Relaxed structures: TaNbC2

In TaNbC2, one Nb atom in 8 was replaced by Cr, Mn or Sn. All runs used one cell of 32 atoms, in which the atoms and the lattice relaxed.

TaNbC2 (P-6m2), relaxed in r2SCAN+rVV10:
{"group": "P-6m2", "cell": {"a": 3.689, "c": 4.42}, "sites": [["C", "1b", 0, 0, 0.5], ["C", "1e", "2/3", "1/3", 0], ["Nb", "1f", "2/3", "1/3", 0.5], ["Ta", "1a", 0, 0, 0]]}

TaNbC2 (P-6m2), relaxed in HSE06:
{"group": "P-6m2", "cell": {"a": 3.684, "c": 4.404}, "sites": [["C", "1b", 0, 0, 0.5], ["C", "1c", "1/3", "2/3", 0], ["Nb", "1d", "1/3", "2/3", 0.5], ["Ta", "1a", 0, 0, 0]]}

Cr substituting for Nb in TaNbC2 (P-6m2), 1 in 8, spin-polarized, relaxed in r2SCAN:
{"group": "P-6m2", "cell": {"a": 7.376, "c": 8.817}, "sites": [["C", "1c", "1/3", "2/3", 0], ["C", "1d", "1/3", "2/3", 0.5], ["C", "2g", 0, 0, 0.2429], ["C", "3j", 0.3331, 0.1665, 0], ["C", "3k", 0.3313, 0.1656, 0.5], ["C", "6n", 0.0003, 0.5001, 0.2498], ["Cr", "1a", 0, 0, 0], ["Nb", "1b", 0, 0, 0.5], ["Nb", "3j", 0.0009, 0.5005, 0], ["Nb", "3k", 0.5003, 0.0007, 0.5], ["Ta", "2h", "1/3", "2/3", 0.2499], ["Ta", "6n", 0.3322, 0.1661, 0.2479]]}

Cr substituting for Nb in TaNbC2 (P-6m2), 1 in 8, spin-polarized, relaxed in PBEsol:
{"group": "P-6m2", "cell": {"a": 7.326, "c": 8.743}, "sites": [["C", "1c", "1/3", "2/3", 0], ["C", "1d", "1/3", "2/3", 0.5], ["C", "2g", 0, 0, 0.244], ["C", "3j", 0.3189, 0.1594, 0], ["C", "3k", 0.3329, 0.1664, 0.5], ["C", "6n", 0.5003, 0.0007, 0.2495], ["Cr", "1a", 0, 0, 0], ["Nb", "1b", 0, 0, 0.5], ["Nb", "3j", 0.5001, 0.0002, 0], ["Nb", "3k", 0.5002, 0.0005, 0.5], ["Ta", "2h", "1/3", "2/3", 0.2509], ["Ta", "6n", 0.3311, 0.1655, 0.2471]]}

Cr substituting for Nb in TaNbC2 (P-6m2), 1 in 8, spin-polarized, relaxed in r2SCAN+rVV10:
{"group": "P-6m2", "cell": {"a": 7.361, "c": 8.804}, "sites": [["C", "1c", "1/3", "2/3", 0], ["C", "1d", "1/3", "2/3", 0.5], ["C", "2g", 0, 0, 0.243], ["C", "3j", 0.3316, 0.1658, 0], ["C", "3k", 0.3314, 0.1657, 0.5], ["C", "6n", 0.0002, 0.5001, 0.2497], ["Cr", "1a", 0, 0, 0], ["Nb", "1b", 0, 0, 0.5], ["Nb", "3j", 0.0008, 0.5004, 0], ["Nb", "3k", 0.5004, 0.0008, 0.5], ["Ta", "2h", "1/3", "2/3", 0.25], ["Ta", "6n", 0.3321, 0.1661, 0.2477]]}

Cr substituting for Nb in TaNbC2 (P-6m2), 1 in 8, spin-polarized, relaxed in HSE06 (doubtful):
{"group": "P-6m2", "cell": {"a": 7.361, "c": 8.795}, "sites": [["C", "1c", "1/3", "2/3", 0], ["C", "1d", "1/3", "2/3", 0.5], ["C", "2g", 0, 0, 0.2424], ["C", "3j", 0.3442, 0.1721, 0], ["C", "3k", 0.3291, 0.1645, 0.5], ["C", "6n", 0.001, 0.5005, 0.2503], ["Cr", "1a", 0, 0, 0], ["Nb", "1b", 0, 0, 0.5], ["Nb", "3j", 0.5, 0, 0], ["Nb", "3k", 0.5007, 0.0014, 0.5], ["Ta", "2h", "1/3", "2/3", 0.2484], ["Ta", "6n", 0.3323, 0.1662, 0.2503]]}

Mn substituting for Nb in TaNbC2 (P-6m2), 1 in 8, spin-polarized, relaxed in r2SCAN:
{"group": "P-6m2", "cell": {"a": 7.382, "c": 8.832}, "sites": [["C", "1c", "1/3", "2/3", 0], ["C", "1d", "1/3", "2/3", 0.5], ["C", "2g", 0, 0, 0.2424], ["C", "3j", 0.3392, 0.1696, 0], ["C", "3k", 0.3297, 0.1648, 0.5], ["C", "6n", 0.0004, 0.5002, 0.2501], ["Mn", "1a", 0, 0, 0], ["Nb", "1b", 0, 0, 0.5], ["Nb", "3j", 0.5005, 0.001, 0], ["Nb", "3k", 0.5005, 0.001, 0.5], ["Ta", "2h", "1/3", "2/3", 0.2482], ["Ta", "6n", 0.3312, 0.1656, 0.2498]]}

Mn substituting for Nb in TaNbC2 (P-6m2), 1 in 8, spin-polarized, relaxed in PBEsol:
{"group": "P-6m2", "cell": {"a": 7.335, "c": 8.748}, "sites": [["C", "1c", "1/3", "2/3", 0], ["C", "1d", "1/3", "2/3", 0.5], ["C", "2g", 0, 0, 0.2405], ["C", "3j", 0.3256, 0.1628, 0], ["C", "3k", 0.3311, 0.1655, 0.5], ["C", "6n", 0.0001, 0.5, 0.2497], ["Mn", "1a", 0, 0, 0], ["Nb", "1b", 0, 0, 0.5], ["Nb", "3j", 0.5001, 0.0003, 0], ["Nb", "3k", 0.5005, 0.001, 0.5], ["Ta", "2h", "1/3", "2/3", 0.25], ["Ta", "6n", 0.3314, 0.1657, 0.2477]]}

Mn substituting for Nb in TaNbC2 (P-6m2), 1 in 8, spin-polarized, relaxed in r2SCAN+rVV10:
{"group": "P-6m2", "cell": {"a": 7.367, "c": 8.819}, "sites": [["C", "1c", "1/3", "2/3", 0], ["C", "1d", "1/3", "2/3", 0.5], ["C", "2g", 0, 0, 0.2422], ["C", "3j", 0.338, 0.169, 0], ["C", "3k", 0.3297, 0.1649, 0.5], ["C", "6n", 0.0003, 0.5001, 0.2501], ["Mn", "1a", 0, 0, 0], ["Nb", "1b", 0, 0, 0.5], ["Nb", "3j", 0.5005, 0.001, 0], ["Nb", "3k", 0.5005, 0.001, 0.5], ["Ta", "2h", "1/3", "2/3", 0.2484], ["Ta", "6n", 0.3312, 0.1656, 0.2497]]}

Mn substituting for Nb in TaNbC2 (P-6m2), 1 in 8, spin-polarized, relaxed in HSE06:
{"group": "P-6m2", "cell": {"a": 7.367, "c": 8.803}, "sites": [["C", "1c", "1/3", "2/3", 0], ["C", "1d", "1/3", "2/3", 0.5], ["C", "2g", 0, 0, 0.2434], ["C", "3j", 0.3461, 0.173, 0], ["C", "3k", 0.3288, 0.1644, 0.5], ["C", "6n", 0.0007, 0.5004, 0.2505], ["Mn", "1a", 0, 0, 0], ["Nb", "1b", 0, 0, 0.5], ["Nb", "3j", 0.5009, 0.0018, 0], ["Nb", "3k", 0.5006, 0.0012, 0.5], ["Ta", "2h", "1/3", "2/3", 0.247], ["Ta", "6n", 0.3314, 0.1657, 0.2513]]}

Sn substituting for Nb in TaNbC2 (P-6m2), 1 in 8, relaxed in r2SCAN:
{"group": "P-6m2", "cell": {"a": 7.398, "c": 8.928}, "sites": [["C", "1c", "1/3", "2/3", 0], ["C", "1d", "1/3", "2/3", 0.5], ["C", "2g", 0, 0, 0.2538], ["C", "3j", 0.3367, 0.1684, 0], ["C", "3k", 0.331, 0.1655, 0.5], ["C", "6n", 0.5, 0.0001, 0.2503], ["Nb", "1b", 0, 0, 0.5], ["Nb", "3j", 0.5015, 0.003, 0], ["Nb", "3k", 0.0005, 0.5003, 0.5], ["Sn", "1a", 0, 0, 0], ["Ta", "2h", "1/3", "2/3", 0.2495], ["Ta", "6n", 0.3344, 0.1672, 0.2562]]}

Sn substituting for Nb in TaNbC2 (P-6m2), 1 in 8, relaxed in PBEsol:
{"group": "P-6m2", "cell": {"a": 7.368, "c": 8.86}, "sites": [["C", "1c", "1/3", "2/3", 0], ["C", "1d", "1/3", "2/3", 0.5], ["C", "2g", 0, 0, 0.2544], ["C", "3j", 0.3371, 0.1686, 0], ["C", "3k", 0.3309, 0.1655, 0.5], ["C", "6n", 0.5001, 0.0001, 0.2501], ["Nb", "1b", 0, 0, 0.5], ["Nb", "3j", 0.5014, 0.0028, 0], ["Nb", "3k", 0.0002, 0.5001, 0.5], ["Sn", "1a", 0, 0, 0], ["Ta", "2h", "1/3", "2/3", 0.2501], ["Ta", "6n", 0.3345, 0.1672, 0.2555]]}

Sn substituting for Nb in TaNbC2 (P-6m2), 1 in 8, relaxed in r2SCAN+rVV10:
{"group": "P-6m2", "cell": {"a": 7.384, "c": 8.914}, "sites": [["C", "1c", "1/3", "2/3", 0], ["C", "1d", "1/3", "2/3", 0.5], ["C", "2g", 0, 0, 0.2537], ["C", "3j", 0.3364, 0.1682, 0], ["C", "3k", 0.331, 0.1655, 0.5], ["C", "6n", 0.5001, 0.0001, 0.2503], ["Nb", "1b", 0, 0, 0.5], ["Nb", "3j", 0.5015, 0.003, 0], ["Nb", "3k", 0.0005, 0.5002, 0.5], ["Sn", "1a", 0, 0, 0], ["Ta", "2h", "1/3", "2/3", 0.2495], ["Ta", "6n", 0.3343, 0.1672, 0.256]]}

Sn substituting for Nb in TaNbC2 (P-6m2), 1 in 8, relaxed in HSE06:
{"group": "P-6m2", "cell": {"a": 7.372, "c": 8.888}, "sites": [["C", "1c", "1/3", "2/3", 0], ["C", "1d", "1/3", "2/3", 0.5], ["C", "2g", 0, 0, 0.2542], ["C", "3j", 0.3355, 0.1678, 0], ["C", "3k", 0.3301, 0.1651, 0.5], ["C", "6n", 0.0002, 0.5001, 0.2504], ["Nb", "1b", 0, 0, 0.5], ["Nb", "3j", 0.502, 0.0039, 0], ["Nb", "3k", 0.0002, 0.5001, 0.5], ["Sn", "1a", 0, 0, 0], ["Ta", "2h", "1/3", "2/3", 0.2491], ["Ta", "6n", 0.3345, 0.1672, 0.2563]]}
